Crystal record: ZrNi2Ge3 (I4/mmm)

The starting structure is a calculated one, made by putting other elements into a structure from the Materials Project or the Crystallography Open Database and relaxing it with the learned potential PET-OMat.

Method
r2SCAN: meta-GGA DFT (our DFT code), gave the structure
HSE06: hybrid DFT (our DFT code), at the r2SCAN geometry
PBEsol: plane-wave DFT (our DFT code), relaxed for itself

Computing times, on virtual CPUs of a shared Intel Xeon server
Method | k-points | One run
r2SCAN (our DFT code) | 7×7×7 | 2 min on 1 CPU
r2SCAN (VASP) | 7×7×7 | not given
PBEsol (our DFT code) | 7×7×7 | 82 s on 1 CPU
r2SCAN (our DFT code, second run) | 7×7×7 | 86 s on 1 CPU
HSE06 (our DFT code) | 7×7×7 | 90 s on 16 CPUs
One run is the wall time to compute the 12-atom cell from scratch, at fixed geometry with those k-points, plus any analysis of its bands, orbitals and charges, which differs between methods.

The properties listed below are for a state with no moment on Ni. HSE06 tends to make a metal's bands too wide and its moments too large, so a GGA is often nearer to measurement. The density of states is a broadened average over interpolated bands, and can be 20% or more from the value at the Fermi level itself.

Structure
The crystal is tetragonal (I4/mmm). Its primitive cell in POSCAR format:
ZrNi2Ge3
1.0
0 -3.9186 0
-3.9186 0 0
1.9593 -1.9593 -11.9407
Ni Ge Zr
4 6 2
Direct
0.75 0.75 0.5
0.25 0.25 0.5
0.3993 0.6007 0.2014
0.6007 0.3993 0.7986
0.3044 0.6956 0.3913
0.6956 0.3044 0.6087
0.5519 0.9481 0.8962
0.4481 0.0519 0.1038
0.0519 0.4481 0.8962
0.9481 0.5519 0.1038
0.1534 0.8466 0.6932
0.8466 0.1534 0.3068

Properties
Formation energy (eV/atom): r2SCAN gives −0.489, PBEsol gives −0.558
Volume per atom (Å³): r2SCAN gives 15.28, PBEsol gives 15.08
Bulk modulus (GPa): PBEsol gives 147
Density of states within 0.4 eV of E_F (states/eV per atom): r2SCAN gives 0.39, HSE06 gives 0.29, PBEsol gives 0.41

It has no band gap in r2SCAN, and the states at the Fermi level are mainly Ni d and Zr d. It has none in HSE06 either.

Stability
At 0 K, PBEsol finds no imaginary vibration at the zone centre, though the machine-learned potential PET-OMat-S finds it unstable, with imaginary vibration in a supercell of 48 atoms (down to 39i cm⁻¹).